Relaxed structures: CoAuSi2

In CoAuSi2, every Au atom was replaced by Cu, Ag or Pt. Each began in the structure of CoAuSi2, and the atoms and the lattice relaxed within its symmetry.

CoAgSi2 (Pmn21), unstable to distortion according to a learned potential, relaxed in PBE (VASP):
{"group": "Pmn2_1", "cell": {"a": 3.199, "b": 5.755, "c": 6.194}, "sites": [["Ag", "2a", 0, 0.283, 0.6812], ["Co", "2a", 0, 0.76, 0.8039], ["Si", "2a", 0, 0.3876, 0.0769], ["Si", "2a", 0, 0.9505, 0.438]]}

CoCuSi2 (Pmn21), held on the lattice of CoAuSi2, relaxed in PBE (VASP):
{"group": "Pmn2_1", "cell": {"a": 3.524, "b": 5.475, "c": 5.93}, "sites": [["Co", "2a", 0, 0.7475, 0.8034], ["Cu", "2a", 0, 0.2649, 0.6887], ["Si", "2a", 0, 0.4202, 0.0838], ["Si", "2a", 0, 0.945, 0.424]]}
